Relaxed structures: YAuPb

One point defect at a time was put into YAuPb: Au-on-Y antisite; Au vacancy; Y-on-Pb antisite. The perfect cell has 24 atoms. Its lattice was held, and the atoms relaxed.

YAuPb (F-43m), relaxed in r2SCAN (VASP):
{"group": "F-43m", "cell": {"a": 6.798}, "sites": [["Au", "4c", 0.25, 0.25, 0.25], ["Pb", "4a", 0, 0, 0], ["Y", "4b", 0, 0, 0.5]]}

YAuPb (F-43m), relaxed in LAK (VASP):
{"group": "F-43m", "cell": {"a": 6.928}, "sites": [["Au", "4c", 0.25, 0.25, 0.25], ["Pb", "4a", 0, 0, 0], ["Y", "4b", 0, 0, 0.5]]}

A neutral Au-on-Y antisite in YAuPb (F-43m), 24-atom cell, relaxed in r2SCAN (VASP):
{"group": "F-43m", "cell": {"a": 13.595}, "sites": [["Au", "4d", 0.25, 0.25, 0.75], ["Au", "16e", 0.1256, 0.1256, 0.3744], ["Au", "16e", 0.1262, 0.1262, 0.8738], ["Pb", "4a", 0, 0, 0], ["Pb", "4b", 0, 0, 0.5], ["Pb", "24g", 0.0031, 0.25, 0.75], ["Y", "4c", 0.25, 0.25, 0.25], ["Y", "24f", 0, 0, 0.2508]]}

A neutral Au-on-Y antisite in YAuPb (F-43m), 24-atom cell, relaxed in PBEsol (VASP):
{"group": "F-43m", "cell": {"a": 13.472}, "sites": [["Au", "4d", 0.25, 0.25, 0.75], ["Au", "16e", 0.1255, 0.1255, 0.3745], ["Au", "16e", 0.1263, 0.1263, 0.8737], ["Pb", "4a", 0, 0, 0], ["Pb", "4b", 0, 0, 0.5], ["Pb", "24g", 0.0031, 0.25, 0.75], ["Y", "4c", 0.25, 0.25, 0.25], ["Y", "24f", 0, 0, 0.2507]]}

A neutral Au-on-Y antisite in YAuPb (F-43m), 24-atom cell, relaxed in PBE (SIESTA):
{"group": "F-43m", "cell": {"a": 13.709}, "sites": [["Au", "4d", 0.25, 0.25, 0.75], ["Au", "16e", 0.1252, 0.1252, 0.8748], ["Au", "16e", 0.1257, 0.1257, 0.3743], ["Pb", "4a", 0, 0, 0], ["Pb", "4b", 0, 0, 0.5], ["Pb", "24g", 0.0034, 0.25, 0.75], ["Y", "4c", 0.25, 0.25, 0.25], ["Y", "24f", 0, 0, 0.2512]]}

A neutral Au vacancy in YAuPb (F-43m), 24-atom cell, relaxed in r2SCAN (VASP):
{"group": "F-43m", "cell": {"a": 13.595}, "sites": [["Au", "4b", 0, 0, 0.5], ["Au", "24g", 0.0011, 0.25, 0.75], ["Pb", "16e", 0.1216, 0.1216, 0.1216], ["Pb", "16e", 0.1258, 0.1258, 0.6258], ["Y", "16e", 0.1181, 0.1181, 0.8819], ["Y", "16e", 0.1264, 0.1264, 0.3736]]}

A neutral Au vacancy in YAuPb (F-43m), 24-atom cell, relaxed in PBEsol (VASP):
{"group": "F-43m", "cell": {"a": 13.472}, "sites": [["Au", "4b", 0, 0, 0.5], ["Au", "24g", 0.0007, 0.25, 0.75], ["Pb", "16e", 0.1214, 0.1214, 0.1214], ["Pb", "16e", 0.1259, 0.1259, 0.6259], ["Y", "16e", 0.1183, 0.1183, 0.8817], ["Y", "16e", 0.1261, 0.1261, 0.3739]]}

A neutral Au vacancy in YAuPb (F-43m), 24-atom cell, relaxed in PBE (SIESTA):
{"group": "F-43m", "cell": {"a": 13.709}, "sites": [["Au", "4b", 0, 0, 0.5], ["Au", "24g", 0.0001, 0.25, 0.75], ["Pb", "16e", 0.1204, 0.1204, 0.1204], ["Pb", "16e", 0.1256, 0.1256, 0.6256], ["Y", "16e", 0.119, 0.119, 0.881], ["Y", "16e", 0.1264, 0.1264, 0.3736]]}

A neutral Y-on-Pb antisite in YAuPb (F-43m), 24-atom cell, relaxed in r2SCAN (VASP):
{"group": "F-43m", "cell": {"a": 13.595}, "sites": [["Au", "16e", 0.1196, 0.1196, 0.8804], ["Au", "16e", 0.1267, 0.1267, 0.3733], ["Pb", "4b", 0, 0, 0.5], ["Pb", "24g", 0.003, 0.25, 0.75], ["Y", "4a", 0, 0, 0], ["Y", "4c", 0.25, 0.25, 0.25], ["Y", "4d", 0.25, 0.25, 0.75], ["Y", "24f", 0, 0, 0.2561]]}

A neutral Y-on-Pb antisite in YAuPb (F-43m), 24-atom cell, relaxed in PBEsol (VASP):
{"group": "F-43m", "cell": {"a": 13.472}, "sites": [["Au", "16e", 0.1201, 0.1201, 0.8799], ["Au", "16e", 0.1265, 0.1265, 0.3735], ["Pb", "4b", 0, 0, 0.5], ["Pb", "24g", 0.0024, 0.25, 0.75], ["Y", "4a", 0, 0, 0], ["Y", "4c", 0.25, 0.25, 0.25], ["Y", "4d", 0.25, 0.25, 0.75], ["Y", "24f", 0, 0, 0.2558]]}

A neutral Y-on-Pb antisite in YAuPb (F-43m), 24-atom cell, relaxed in LAK (VASP):
{"group": "F-43m", "cell": {"a": 13.855}, "sites": [["Au", "16e", 0.1182, 0.1182, 0.8818], ["Au", "16e", 0.1269, 0.1269, 0.3731], ["Pb", "4b", 0, 0, 0.5], ["Pb", "24g", 0.0038, 0.25, 0.75], ["Y", "4a", 0, 0, 0], ["Y", "4c", 0.25, 0.25, 0.25], ["Y", "4d", 0.25, 0.25, 0.75], ["Y", "24f", 0, 0, 0.2562]]}

A neutral Y-on-Pb antisite in YAuPb (F-43m), 24-atom cell, relaxed in PBE (SIESTA):
{"group": "F-43m", "cell": {"a": 13.709}, "sites": [["Au", "16e", 0.1192, 0.1192, 0.8808], ["Au", "16e", 0.1265, 0.1265, 0.3735], ["Pb", "4b", 0, 0, 0.5], ["Pb", "24g", 0.0027, 0.25, 0.75], ["Y", "4a", 0, 0, 0], ["Y", "4c", 0.25, 0.25, 0.25], ["Y", "4d", 0.25, 0.25, 0.75], ["Y", "24f", 0, 0, 0.2556]]}
